Tetragonal BaMnGa2Ge from first principles

The starting structure is a calculated one from the Alexandria database (agm001611550).

How was it computed?
Our DFT code relaxed the cell in r2SCAN, with our DFT code's soft PAW datasets, plane waves to 500 eV, Gaussian smearing of 0.1 eV. A copy was also relaxed with the hybrid HSE06 (our DFT code) and PBEsol (our DFT code).

Computing times, on virtual CPUs of a shared AMD EPYC server
Method | k-points | One run
r2SCAN (our DFT code) | 8×8×8 | 46 s on 1 CPU
r2SCAN (VASP) | 8×8×8 | not given
PBEsol (our DFT code) | 8×8×8 | 29 s on 1 CPU
revTPSS (VASP) | 8×8×8 | not given
HSE06 (our DFT code) | 7×7×7 | 32 s on 4 CPUs
PBEsol+DMFT (w2dynamics) | 8×8×8 | not given
One run is the wall time to compute the 5-atom cell from scratch, at fixed geometry with those k-points, plus any analysis of its bands, orbitals and charges, which differs between methods. DMFT's k-points and times are for primitive cells, which can have fewer atoms, and one run covers its bands and all the iterations of its loop.

The properties listed below are for a state with no moment on Mn. The formation energy's elemental references include antiferromagnetic fcc Mn. HSE06 tends to make a metal's bands too wide and its moments too large, so a GGA is often nearer to measurement. The density of states is a broadened average over interpolated bands, and can be 20% or more from the value at the Fermi level itself.

What does the calculation predict?
Formation energy (eV/atom): r2SCAN gives −0.274, HSE06 gives 0.029, PBEsol gives −0.393
Volume per atom (Å³): r2SCAN gives 20.81, HSE06 gives 20.44, PBEsol gives 20.26
Bulk modulus (GPa): HSE06 gives 84, PBEsol gives 83
Density of states at E_F (states/eV per atom): r2SCAN gives 0.39, HSE06 gives 0.30, PBEsol gives 0.40
Shear modulus (GPa): HSE06 gives 61, PBEsol gives 56

It has no band gap in r2SCAN. It has none in HSE06 either. The machine-learned potential MACE-MPA-0 disagrees on the shear modulus, giving 30 GPa. Dynamical mean-field theory (PBEsol+DMFT in w2dynamics; U = 6 eV and J = 0.76 eV on Mn d) describes the paramagnet at 600 K. Such results depend on U and J. The paramagnet is a Fermi liquid. It has a mass enhancement of 1.3 and no large unscreened d moment.

What is known of its stability?
At 0 K, r2SCAN finds no imaginary vibration at the zone centre, though the machine-learned potential MACE-MPA-0 finds it unstable, with imaginary vibration in a supercell of 40 atoms (down to 42i cm⁻¹).

Where are the atoms?
data_BaMnGa2Ge
_symmetry_space_group_name_H-M 'P4/mmm'
_symmetry_Int_Tables_number 123
_cell_length_a 4.737
_cell_length_b 4.737
_cell_length_c 4.637
_cell_angle_alpha 90
_cell_angle_beta 90
_cell_angle_gamma 90
loop_
_atom_site_label
_atom_site_fract_x
_atom_site_fract_y
_atom_site_fract_z
Mn1 0.5 0.5 0.5
Ga1 0 0.5 0.5
Ge1 0.5 0.5 0
Ba1 0 0 0